Relaxed structures: SnF4

In SnF4, every Sn atom was replaced by Ge or Pb. Each began in the structure of SnF4, and the atoms and the lattice relaxed within its symmetry.

SnF4 (I4/mmm), relaxed in r2SCAN+D3(BJ) (GPAW):
{"group": "I4/mmm", "cell": {"a": 4.046, "c": 7.591}, "sites": [["F", "4c", 0, 0.5, 0], ["F", "4e", 0, 0, 0.2479], ["Sn", "2a", 0, 0, 0]]}

GeF4 (I4/mmm), unstable to distortion according to a learned potential, relaxed in PBE+D3(BJ) (VASP):
{"group": "I4/mmm", "cell": {"a": 3.837, "c": 8.617}, "sites": [["F", "4c", 0, 0.5, 0], ["F", "4e", 0, 0, 0.1992], ["Ge", "2a", 0, 0, 0]]}

GeF4 (I4/mmm), unstable to distortion according to a learned potential, relaxed in LDA (GPAW) (doubtful: it relaxed to a cell whose proportions differ from the given one's by over 8%):
{"group": "I4/mmm", "cell": {"a": 3.748, "c": 7.674}, "sites": [["F", "4c", 0, 0.5, 0], ["F", "4e", 0, 0, 0.2229], ["Ge", "2a", 0, 0, 0]]}

PbF4 (I4/mmm), relaxed in PBE+D3(BJ) (VASP) (doubtful):
{"group": "I4/mmm", "cell": {"a": 4.351, "c": 8.119}, "sites": [["F", "4c", 0, 0.5, 0], ["F", "4e", 0, 0, 0.246], ["Pb", "2a", 0, 0, 0]]}

PbF4 (I4/mmm), relaxed in LDA (GPAW):
{"group": "I4/mmm", "cell": {"a": 4.232, "c": 7.519}, "sites": [["F", "4c", 0, 0.5, 0], ["F", "4e", 0, 0, 0.2603], ["Pb", "2a", 0, 0, 0]]}

PbF4 (I4/mmm), relaxed in r2SCAN+D3(BJ) (GPAW):
{"group": "I4/mmm", "cell": {"a": 4.262, "c": 7.632}, "sites": [["F", "4c", 0, 0.5, 0], ["F", "4e", 0, 0, 0.2575], ["Pb", "2a", 0, 0, 0]]}

PbF4 (I4/mmm), held on the lattice of SnF4, relaxed in PBE+D3(BJ) (VASP):
{"group": "I4/mmm", "cell": {"a": 4.141, "c": 8.052}, "sites": [["F", "4c", 0, 0.5, 0], ["F", "4e", 0, 0, 0.2495], ["Pb", "2a", 0, 0, 0]]}

PbF4 (I4/mmm), held on the lattice of SnF4, relaxed in LDA (GPAW):
{"group": "I4/mmm", "cell": {"a": 4.025, "c": 7.501}, "sites": [["F", "4c", 0, 0.5, 0], ["F", "4e", 0, 0, 0.2632], ["Pb", "2a", 0, 0, 0]]}
